Tetragonal GeMoCSn from first principles

GeMoCSn was built from GeSiCSn (P-4m2; itself made from SiC by substitution) by replacing Si by Mo.

Structure relaxed by r2SCAN in a DFT program. Relaxed separately: the hybrid HSE06 and PBEsol.

Computing times, on virtual CPUs of a shared Intel Xeon server
Method | k-points | One run
r2SCAN | 11×11×4 | 4.4 min on 1 CPU
PBEsol | 11×11×4 | 2.6 min on 1 CPU
r2SCAN+rVV10 | 11×11×4 | 2.8 min on 1 CPU
HSE06 | 9×9×3 | 2.6 min on 6 CPUs
One run is the wall time to compute the 8-atom cell from scratch, at fixed geometry with those k-points, plus any analysis of its bands, orbitals and charges, which differs between methods.

The cell's proportions changed by 26% as it relaxed. A machine-learned potential finds that this structure, once disturbed, distorts and gains at least 82 meV per atom. The formation energy's elemental references include diamond-cubic C. HSE06 tends to make a metal's bands too wide and its moments too large, so a GGA is often nearer to measurement. The density of states is a broadened average over interpolated bands, and can be 20% or more from the value at the Fermi level itself.

The crystal is tetragonal (P-4m2). Its primitive cell in POSCAR format:
GeMoCSn
1.0
3.4811 0 0
0 3.4811 0
0 0 12.5711
C Mo Ge Sn
2 2 2 2
Direct
0.5 0 0.609
0 0.5 0.391
0 0 0.3136
0 0 0.6864
0.5 0 0.1711
0 0.5 0.8289
0.5 0.5 0
0.5 0.5 0.5

At 0 K, r2SCAN finds no imaginary vibration at the zone centre, though PBEsol finds it unstable, with imaginary vibration at the zone centre (down to 27i cm⁻¹). In r2SCAN it is unstable against its elements.

Property | r2SCAN | HSE06 | PBEsol
Formation energy (eV/atom) | 0.676 | 0.773 | 0.676
Volume per atom (Å³) | 19.04 | 18.78 | 18.67
Density of states at E_F (states/eV per atom) | 0.42 | 0.34 | 0.50
Highest phonon at Γ (cm⁻¹) | 589 | n/a | 612

It has no band gap in r2SCAN. It has none in HSE06 either. The machine-learned potential MACE-MPA-0 has no result, as it relaxes the crystal to another structure.